Crystal record: RbZnSbCl6 (P312)

RbZnSbCl6 was modelled from RbCaSbI6 (P312) by replacing I by Cl, then replacing Ca by Zn.

How was it computed?
HSE06: hybrid DFT (our DFT code), gave the structure
r2SCAN: meta-GGA DFT (our DFT code), relaxed for itself
PET-OMAD-S+D3(BJ): machine-learned potential, relaxed for itself

Computing times, on virtual CPUs of a shared AMD EPYC server
Method | k-points | One run
HSE06 (our DFT code) | 4×4×3 | 64 s on 2 CPUs
r2SCAN (our DFT code) | 4×4×3 | 42 s on 1 CPU
r2SCAN+rVV10 (our DFT code) | 4×4×3 | 39 s on 1 CPU
MS-B86bl (VASP) | 4×4×3 | not given
r2SCAN0 (our DFT code) | 3×3×3 | 74 s on 2 CPUs
HSE06+BSE (VASP) | 4×4×3 | not given
PET-OMAD-S+D3(BJ) | n/a | under 1 s on 1 CPU
One run is the wall time to compute the 9-atom cell from scratch, at fixed geometry with those k-points, plus any analysis of its bands, orbitals and charges, which differs between methods. Semilocal runs correct the energies, forces and stresses of r2SCAN0 (our DFT code) for a coarse k-mesh, and a single run's time leaves them out. The time of a method with +BSE in its name includes its semilocal bands and screening, but not the run whose gap it borrows.

Spin-orbit coupling is left out of the properties listed below, though the crystal holds Sb.

Where are the atoms?
The crystal is trigonal (P312). Its primitive cell in extended XYZ format, in Å:
9
Lattice="-3.3633 -5.8253 0 6.7265 0 0 0 0 7.333" pbc="T T T"
Zn 3.363 -1.942 3.666
Rb 0 0 0
Sb 0 -3.884 3.666
Cl 5.374 -2.109 5.121
Cl 2.503 -0.116 5.121
Cl 2.213 -3.6 5.121
Cl 4.224 -0.116 2.212
Cl 4.514 -3.6 2.212
Cl 1.352 -2.109 2.212

Rb has 6 Cl at 3.34 Å; Zn has 6 Cl at 2.49 Å; Sb has 6 Cl at 2.66 Å.

What does the calculation predict?
Band gap (eV): HSE06 gives 4.21, r2SCAN gives 3.68
Formation energy (eV/atom): HSE06 gives −1.292, r2SCAN gives −1.400, PET-OMAD-S+D3(BJ) gives −1.291
Volume per atom (Å³): HSE06 gives 31.93, r2SCAN gives 31.35, PET-OMAD-S+D3(BJ) gives 28.77
Bulk modulus (GPa): PET-OMAD-S+D3(BJ) gives 18
Harmonic-mean electron mass (m_e): r2SCAN gives 1.316
Shear modulus (GPa): PET-OMAD-S+D3(BJ) gives 5

In HSE06 the gap is indirect. Excitons were added by the Bethe-Salpeter equation (HSE06+BSE, in VASP), on PBEsol bands moved rigidly to the gap of HSE06. In tests, such excitons' binding energies lay up to 35% above those of published calculations. The ions are held still. In a polar crystal their screening weakens the real binding, at times severalfold if it is well under 1 eV. The equation's k-mesh and limited bands can put its refractive index 5% off, or 10% near the absorption edge. HSE06's gap is often 1 to 3 eV too narrow in a wide-gap crystal, and about 1 eV in a thin film, which puts the excitons too low by as much, and an index up to 15% too high. In HSE06+BSE, the lowest direct exciton's binding energy is 0.98 eV, the lowest bright exciton's energy is 3.34 eV and the mean refractive index at 589 nm is 2.10. The binding energy counts from the smallest direct gap, and that exciton is bright.

What is known of its stability?
At 0 K, HSE06 finds a vibration that is very soft or unstable, though PBEsol in the program VASP finds no imaginary vibration at the zone centre.